Relaxed structures: Mg2MnRh3

In Mg2MnRh3, one Mg atom in 8 was replaced by Zn or Cd. All runs used one cell of 24 atoms, in which the atoms and the lattice relaxed.

Mg2MnRh3 (P4/mmm), spin-polarized, relaxed in r2SCAN:
{"group": "P4/mmm", "cell": {"a": 3.063, "c": 9.236}, "sites": [["Mg", "2g", 0, 0, 0.3329], ["Mn", "1a", 0, 0, 0], ["Rh", "1d", 0.5, 0.5, 0.5], ["Rh", "2h", 0.5, 0.5, 0.1587]]}

Zn substituting for Mg in Mg2MnRh3 (P4/mmm), 1 in 8, spin-polarized, relaxed in r2SCAN:
{"group": "I4mm", "cell": {"a": 6.107, "c": 18.409}, "sites": [["Mg", "2a", 0, 0, 0.3339], ["Mg", "2a", 0, 0, 0.6667], ["Mg", "2a", 0, 0, 0.832], ["Mg", "4b", 0, 0.5, 0.1663], ["Mg", "4b", 0, 0.5, 0.3329], ["Mn", "2a", 0, 0, 0.502], ["Mn", "2a", 0, 0, 0.9996], ["Mn", "4b", 0, 0.5, 0.0004], ["Rh", "8c", 0.2461, 0.2461, 0.2485], ["Rh", "8c", 0.2461, 0.2461, 0.0809], ["Rh", "8c", 0.2498, 0.2498, 0.4207], ["Zn", "2a", 0, 0, 0.1663]]}

Zn substituting for Mg in Mg2MnRh3 (P4/mmm), 1 in 8, spin-polarized, relaxed in PBEsol:
{"group": "I4mm", "cell": {"a": 6.047, "c": 18.342}, "sites": [["Mg", "2a", 0, 0, 0.3345], ["Mg", "2a", 0, 0, 0.6665], ["Mg", "2a", 0, 0, 0.8321], ["Mg", "4b", 0, 0.5, 0.1659], ["Mg", "4b", 0, 0.5, 0.3332], ["Mn", "2a", 0, 0, 0.5022], ["Mn", "2a", 0, 0, 0.9998], ["Mn", "4b", 0, 0.5, 0.0005], ["Rh", "8c", 0.2458, 0.2458, 0.2482], ["Rh", "8c", 0.246, 0.246, 0.0782], ["Rh", "8c", 0.2499, 0.2499, 0.9236], ["Zn", "2a", 0, 0, 0.1657]]}

Cd substituting for Mg in Mg2MnRh3 (P4/mmm), 1 in 8, spin-polarized, relaxed in r2SCAN:
{"group": "I4mm", "cell": {"a": 6.145, "c": 18.546}, "sites": [["Cd", "2a", 0, 0, 0.1654], ["Mg", "2a", 0, 0, 0.3332], ["Mg", "2a", 0, 0, 0.667], ["Mg", "2a", 0, 0, 0.8355], ["Mg", "4b", 0, 0.5, 0.1666], ["Mg", "4b", 0, 0.5, 0.3341], ["Mn", "2a", 0, 0, 0.0002], ["Mn", "2a", 0, 0, 0.4986], ["Mn", "4b", 0, 0.5, 0.4993], ["Rh", "8c", 0.2454, 0.2454, 0.5776], ["Rh", "8c", 0.2469, 0.2469, 0.7518], ["Rh", "8c", 0.2492, 0.2492, 0.4206]]}

Cd substituting for Mg in Mg2MnRh3 (P4/mmm), 1 in 8, spin-polarized, relaxed in PBEsol:
{"group": "I4mm", "cell": {"a": 6.076, "c": 18.519}, "sites": [["Cd", "2a", 0, 0, 0.1647], ["Mg", "2a", 0, 0, 0.3336], ["Mg", "2a", 0, 0, 0.6668], ["Mg", "2a", 0, 0, 0.8357], ["Mg", "4b", 0, 0.5, 0.1664], ["Mg", "4b", 0, 0.5, 0.3344], ["Mn", "2a", 0, 0, 0.0002], ["Mn", "2a", 0, 0, 0.4988], ["Mn", "4b", 0, 0.5, 0.4993], ["Rh", "8c", 0.2459, 0.2459, 0.575], ["Rh", "8c", 0.2476, 0.2476, 0.7519], ["Rh", "8c", 0.2493, 0.2493, 0.4232]]}
